Crystal record: Sb4O3 (R-3m)

Sb4O3 was built from Bi4S3 (R-3m) by replacing Bi by Sb, then replacing S by O.

The geometry is from r2SCAN+rVV10 (VASP, 520 eV cutoff) under symmetry constraints. Values from rev-vdW-DF2 (VASP) follow a separate relaxation.

Computing times, on virtual CPUs of a shared Intel Xeon server
Method | k-points | One run
r2SCAN+rVV10 (VASP) | 12×12×12 | 3 min on 4 CPUs
rev-vdW-DF2 (VASP) | 12×12×12 | 85 s on 4 CPUs
HSE06 (VASP) | 7×7×7 | 49 min on 16 CPUs
One run is the wall time to compute the 7-atom cell from scratch, at fixed geometry with those k-points, plus any analysis of its bands, orbitals and charges, which differs between methods.

A machine-learned potential finds that this structure, once disturbed, distorts and gains at least 236 meV per atom. The density of states is a broadened average over interpolated bands, and can be 20% or more from the value at the Fermi level itself.

Method | Formation energy (eV/atom) | Volume per atom (Å³) | Density of states at E_F (states/eV per atom)
r2SCAN+rVV10 | −0.544 | 19.84 | 0.24
rev-vdW-DF2 | −0.647 | 19.66 | 0.22

It has no band gap in r2SCAN+rVV10, and the states at the Fermi level are mainly Sb p.

The crystal is trigonal (R-3m). Its primitive cell in extended XYZ format, in Å:
7
Lattice="1.8071 -3.13 0 3.6142 0 0 -1.8071 1.0433 12.2797" pbc="T T T"
O 0 0 0
O 1.807 -1.043 2.297
O 1.807 -1.043 9.983
Sb 0 0 5.17
Sb 3.614 -2.087 7.11
Sb 0 0 10.819
Sb 3.614 -2.087 1.46